Relaxed structures: RhCo6Pt

In RhCo6Pt, every Pt atom was replaced by Al or Pd. Each began in the structure of RhCo6Pt, and the atoms and the lattice relaxed within its symmetry.

RhCo6Pt (P-6m2), spin-polarized, relaxed in vdW-DF2 (VASP):
{"group": "P-6m2", "cell": {"a": 5.329, "c": 4.213}, "sites": [["Co", "3j", 0.5103, 0.0206, 0], ["Co", "3k", 0.3506, 0.1753, 0.5], ["Pt", "1d", "1/3", "2/3", 0.5], ["Rh", "1a", 0, 0, 0]]}

RhCo6Al (P-6m2), spin-polarized, relaxed in PBEsol (Quantum ESPRESSO):
{"group": "P-6m2", "cell": {"a": 5.024, "c": 4.072}, "sites": [["Al", "1d", "1/3", "2/3", 0.5], ["Co", "3j", 0.5021, 0.0042, 0], ["Co", "3k", 0.3414, 0.1707, 0.5], ["Rh", "1a", 0, 0, 0]]}

RhCo6Al (P-6m2), spin-polarized, relaxed in vdW-DF2 (VASP):
{"group": "P-6m2", "cell": {"a": 5.2, "c": 4.217}, "sites": [["Al", "1d", "1/3", "2/3", 0.5], ["Co", "3j", 0.5004, 0.0009, 0], ["Co", "3k", 0.3428, 0.1714, 0.5], ["Rh", "1a", 0, 0, 0]]}

RhCo6Pd (P-6m2), spin-polarized, relaxed in PBEsol (Quantum ESPRESSO):
{"group": "P-6m2", "cell": {"a": 5.105, "c": 4.058}, "sites": [["Co", "3j", 0.5087, 0.0174, 0], ["Co", "3k", 0.3486, 0.1743, 0.5], ["Pd", "1d", "1/3", "2/3", 0.5], ["Rh", "1a", 0, 0, 0]]}

RhCo6Pd (P-6m2), spin-polarized, relaxed in vdW-DF2 (VASP):
{"group": "P-6m2", "cell": {"a": 5.321, "c": 4.206}, "sites": [["Co", "3j", 0.5104, 0.0208, 0], ["Co", "3k", 0.3513, 0.1756, 0.5], ["Pd", "1d", "1/3", "2/3", 0.5], ["Rh", "1a", 0, 0, 0]]}
